Relaxed structures: K4SiCN4

In K4SiCN4, every K atom was replaced by Na, Rb or Cs. Each began in the structure of K4SiCN4, and the atoms and the lattice relaxed within its symmetry.

Na4SiCN4 (C2/m), relaxed in r2SCAN:
{"group": "C2/m", "cell": {"a": 11.414, "b": 5.028, "c": 5.002, "beta": 95.11}, "sites": [["C", "2d", 0, 0.5, 0.5], ["N", "4i", 0.1054, 0.5, 0.459], ["N", "4i", 0.1379, 0, 0.9719], ["Na", "4i", 0.1568, 0.5, 0.9775], ["Na", "4i", 0.1708, 0, 0.4967], ["Si", "2a", 0, 0, 0]]}

Rb4SiCN4 (C2/m), relaxed in PBEsol:
{"group": "C2/m", "cell": {"a": 12.359, "b": 6.028, "c": 6.029, "beta": 97.21}, "sites": [["C", "2d", 0, 0.5, 0.5], ["N", "4i", 0.0941, 0.5, 0.4461], ["N", "4i", 0.1274, 0, 0.9694], ["Rb", "4i", 0.1429, 0.5, 0.9606], ["Rb", "4i", 0.1611, 0, 0.4995], ["Si", "2a", 0, 0, 0]]}

Cs4SiCN4 (C2/m), relaxed in PBEsol:
{"group": "C2/m", "cell": {"a": 12.702, "b": 6.353, "c": 6.391, "beta": 98.11}, "sites": [["C", "2d", 0, 0.5, 0.5], ["Cs", "4i", 0.1422, 0.5, 0.9524], ["Cs", "4i", 0.1588, 0, 0.4989], ["N", "4i", 0.0894, 0.5, 0.441], ["N", "4i", 0.122, 0, 0.9583], ["Si", "2a", 0, 0, 0]]}

Rb4SiCN4 (C2/m), held on the lattice of K4SiCN4, relaxed in r2SCAN:
{"group": "C2/m", "cell": {"a": 12.12, "b": 5.774, "c": 5.752, "beta": 96.53}, "sites": [["C", "2d", 0, 0.5, 0.5], ["N", "4i", 0.0927, 0.5, 0.4307], ["N", "4i", 0.1285, 0, 0.9697], ["Rb", "4i", 0.1433, 0.5, 0.9537], ["Rb", "4i", 0.1644, 0, 0.4962], ["Si", "2a", 0, 0, 0]]}

Rb4SiCN4 (C2/m), held on the lattice of K4SiCN4, relaxed in PBEsol:
{"group": "C2/m", "cell": {"a": 12.08, "b": 5.719, "c": 5.71, "beta": 96.69}, "sites": [["C", "2d", 0, 0.5, 0.5], ["N", "4i", 0.0934, 0.5, 0.4299], ["N", "4i", 0.1294, 0, 0.9664], ["Rb", "4i", 0.1434, 0.5, 0.954], ["Rb", "4i", 0.1639, 0, 0.494], ["Si", "2a", 0, 0, 0]]}
